MgCdRh8Zn4Si2 (I4/mmm)

MgCdRh8Zn4Si2 was built from MgRh4Zn2Ge (P4/mmm) by replacing 50% of the Mg by Cd in an ordered pattern, then replacing Ge by Si.

Structure relaxed by r2SCAN in a DFT program. Relaxed separately: the hybrid HSE06 and PBEsol.

Computing times, on virtual CPUs of a shared AMD EPYC server
Method | k-points | One run
r2SCAN | 6×6×6 | 68 s on 1 CPU
PBEsol | 6×6×6 | 55 s on 1 CPU
r2SCAN+D3(BJ)-ATM+SOC | 6×6×6 | 60 s on 4 CPUs
HSE06 | 6×6×6 | 57 s on 12 CPUs
HISS | 6×6×6 | 57 s on 12 CPUs
PBEsol+DMFT (w2dynamics) | 6×6×6 | not given
One run is the wall time to compute the 16-atom cell from scratch, at fixed geometry with those k-points, plus any analysis of its bands, orbitals and charges, which differs between methods. DMFT's k-points and times are for primitive cells, which can have fewer atoms, and one run covers its bands and all the iterations of its loop.

HSE06 tends to make a metal's bands too wide and its moments too large, so a GGA is often nearer to measurement. The density of states is a broadened average over interpolated bands, and can be 20% or more from the value at the Fermi level itself.

The crystal is tetragonal (I4/mmm). Its primitive cell in extended XYZ format, in Å:
16
Lattice="-4.2085 4.2085 0 -4.2085 -4.2085 0 4.2085 0 6.1281" pbc="T T T"
Cd 0 0 0
Mg -4.209 0 0
Zn 0 0 3.057
Zn -4.209 0 3.071
Zn -2.104 -2.104 0
Zn -2.104 2.104 0
Si -2.104 -2.104 3.064
Si -2.104 2.104 3.064
Rh -4.209 -2.089 1.653
Rh -4.209 2.089 1.653
Rh 0 2.089 4.475
Rh 0 -2.089 4.475
Rh -6.297 0 1.653
Rh -2.12 0 1.653
Rh 2.089 0 4.475
Rh -2.089 0 4.475

At 0 K, PBEsol finds no imaginary vibration at the zone centre.

Formation energy (eV/atom): r2SCAN gives −0.594, HSE06 gives −0.740, PBEsol gives −0.562
Volume per atom (Å³): r2SCAN gives 13.57, HSE06 gives 13.55, PBEsol gives 13.42
Bulk modulus (GPa): r2SCAN gives 192, PBEsol gives 196
Density of states within 0.4 eV of E_F (states/eV per atom): r2SCAN gives 0.31, HSE06 gives 0.25, PBEsol gives 0.34
Shear modulus (GPa): r2SCAN gives 90, PBEsol gives 90

It has no band gap in r2SCAN, and the states at the Fermi level are mainly Rh d. It has none in HSE06 or HISS either. The machine-learned potential SevenNet-l3i5 disagrees on the shear modulus, giving 54 GPa. Dynamical mean-field theory (PBEsol+DMFT in w2dynamics; U = 4.5 eV and J = 0.67 eV on Rh d) describes the paramagnet at 600 K. Such results depend on U and J. The paramagnet is a Fermi liquid. It has a mass enhancement of 1.1 and no large unscreened d moment.